Relaxed structures: LaCuO2

The outermost plane of La on both faces of a (11-20) film of LaCuO2 was replaced by Al, Y or In. The film has 16 atoms in its cell. They relaxed, at the in-plane lattice that an earlier step gave it.

A (11-20) film of LaCuO2, about 8 Å thick, relaxed in PBE (Quantum ESPRESSO):
16
Lattice="6.1148 0 0 -2.4365 6.2257 0 0 0 18.7898" pbc="T T F"
O 3.304 2.27 6.644
O 0.374 3.955 6.644
La 3.057 0 6.695
Cu -1.218 3.113 6.666
La 1.839 3.113 8.278
O 1.696 0.64 8.433
O 1.982 5.586 8.433
Cu 0 0 8.455
Cu -1.218 3.113 10.335
O 3.2 2.473 10.357
O 0.478 3.753 10.357
La 3.057 0 10.512
Cu 0 0 12.124
O 1.592 0.842 12.146
La 1.839 3.113 12.095
O 2.086 5.383 12.146

A (11-20) film of LaCuO2, about 8 Å thick, relaxed in PBEsol+D3(BJ) (VASP):
16
Lattice="6.1148 0 0 -2.4365 6.2257 0 0 0 18.7898" pbc="T T F"
La 3.057 0 6.778
O 3.338 2.247 6.769
O 0.34 3.979 6.769
Cu -1.218 3.113 6.861
La 1.839 3.113 8.318
Cu 0 0 8.548
O 1.682 0.644 8.465
O 1.996 5.582 8.465
Cu -1.218 3.113 10.242
O 3.214 2.469 10.325
O 0.464 3.757 10.325
La 3.057 0 10.472
Cu 0 0 11.929
O 1.558 0.866 12.021
La 1.839 3.113 12.012
O 2.12 5.36 12.021

A (11-20) film of LaCuO2, about 8 Å thick, with Al for the outermost La, relaxed in PBE (Quantum ESPRESSO):
16
Lattice="6.1148 0 0 -2.4365 6.2257 0 0 0 18.4879" pbc="T T F"
O 3.509 1.744 6.793
Cu -1.218 3.113 6.783
O 0.169 4.482 6.793
Al 3.057 0 7.304
La 1.839 3.113 7.969
O 1.744 0.562 8.418
O 1.935 5.664 8.418
Cu 0 0 8.488
Cu -1.218 3.113 10
O 3.153 2.551 10.07
O 0.525 3.675 10.07
La 3.057 0 10.519
Al 1.839 3.113 11.184
Cu 0 0 11.705
O 1.388 1.369 11.695
O 2.291 4.857 11.695

A (11-20) film of LaCuO2, about 8 Å thick, with Y for the outermost La, relaxed in PBE (Quantum ESPRESSO):
16
Lattice="6.1148 0 0 -2.4365 6.2257 0 0 0 18.4879" pbc="T T F"
O 3.362 2.131 6.504
Cu -1.218 3.113 6.503
O 0.316 4.095 6.504
Y 3.057 0 6.831
La 1.839 3.113 8.017
Cu 0 0 8.38
O 1.699 0.637 8.35
O 1.979 5.589 8.35
O 3.198 2.476 10.138
Cu -1.218 3.113 10.108
O 0.481 3.75 10.138
La 3.057 0 10.471
Y 1.839 3.113 11.657
Cu 0 0 11.985
O 1.535 0.982 11.984
O 2.144 5.244 11.984

A (11-20) film of LaCuO2, about 8 Å thick, with In for the outermost La, relaxed in PBE (Quantum ESPRESSO):
16
Lattice="6.1148 0 0 -2.4365 6.2257 0 0 0 18.4879" pbc="T T F"
O 3.404 2.024 6.544
Cu -1.218 3.113 6.519
O 0.274 4.202 6.544
In 3.057 0 6.913
La 1.839 3.113 8.044
Cu 0 0 8.436
O 1.687 0.651 8.419
O 1.991 5.575 8.419
O 3.21 2.462 10.069
Cu -1.218 3.113 10.052
O 0.469 3.764 10.069
La 3.057 0 10.444
In 1.839 3.113 11.575
O 1.493 1.089 11.944
O 2.186 5.137 11.944
Cu 0 0 11.968

A (11-20) film of LaCuO2, about 8 Å thick, with In for the outermost La, relaxed in PBEsol+D3(BJ) (VASP):
16
Lattice="6.1148 0 0 -2.4365 6.2257 0 0 0 18.4879" pbc="T T F"
O 3.435 2.014 6.666
Cu -1.218 3.113 6.709
O 0.243 4.212 6.666
In 3.057 0 7.011
La 1.839 3.113 8.071
Cu 0 0 8.534
O 1.667 0.662 8.466
O 2.012 5.564 8.466
O 3.23 2.451 10.022
Cu -1.218 3.113 9.954
O 0.448 3.775 10.022
La 3.057 0 10.417
In 1.839 3.113 11.477
Cu 0 0 11.779
O 1.461 1.099 11.822
O 2.217 5.127 11.822
